Relaxed structures: SrZrCo4Ge4

Biaxial strain was applied to SrZrCo4Ge4 in the (010) plane. Positive strain is tensile. Indices refer to the conventional cell of the ordered crystal (C2/m). On the tetragonal axes of the simpler crystal in which Sr and Zr aren't told apart, (010) is of the type {100}. The atoms and the rest of the lattice relaxed, so that the only stress is the imposed one.

SrZrCo4Ge4 (C2/m), +0.75% biaxial strain in the (010) plane, relaxed in PBEsol (GPAW):
{"group": "C2/m", "cell": {"a": 10.896, "b": 3.874, "c": 7.848, "beta": 110.8}, "sites": [["Co", "4i", 0.2467, 0.5, 0.6292], ["Co", "4i", 0.2469, 0, 0.8797], ["Ge", "4i", 0.1225, 0.5, 0.8216], ["Ge", "4i", 0.1322, 0.5, 0.3069], ["Sr", "2c", 0, 0, 0.5], ["Zr", "2a", 0, 0, 0]]}

SrZrCo4Ge4 (C2/m), +1.5% biaxial strain in the (010) plane, relaxed in PBEsol (GPAW):
{"group": "C2/m", "cell": {"a": 10.977, "b": 3.848, "c": 7.907, "beta": 110.8}, "sites": [["Co", "4i", 0.2458, 0.5, 0.6286], ["Co", "4i", 0.2483, 0, 0.8802], ["Ge", "4i", 0.123, 0.5, 0.8218], ["Ge", "4i", 0.1322, 0.5, 0.3067], ["Sr", "2c", 0, 0, 0.5], ["Zr", "2a", 0, 0, 0]]}

SrZrCo4Ge4 (C2/m), +2.25% biaxial strain in the (010) plane, relaxed in PBEsol (GPAW):
{"group": "C2/m", "cell": {"a": 11.058, "b": 3.821, "c": 7.965, "beta": 110.8}, "sites": [["Co", "4i", 0.2449, 0.5, 0.6279], ["Co", "4i", 0.2496, 0, 0.8807], ["Ge", "4i", 0.1235, 0.5, 0.822], ["Ge", "4i", 0.1321, 0.5, 0.3066], ["Sr", "2c", 0, 0, 0.5], ["Zr", "2a", 0, 0, 0]]}

SrZrCo4Ge4 (C2/m), +2.25% biaxial strain in the (010) plane, other dimensions held, relaxed in PBEsol (GPAW):
{"group": "C2/m", "cell": {"a": 11.058, "b": 3.901, "c": 7.965, "beta": 110.8}, "sites": [["Co", "4i", 0.2465, 0.5, 0.6295], ["Co", "4i", 0.2474, 0, 0.8801], ["Ge", "4i", 0.1239, 0.5, 0.8228], ["Ge", "4i", 0.1336, 0.5, 0.3071], ["Sr", "2c", 0, 0, 0.5], ["Zr", "2a", 0, 0, 0]]}
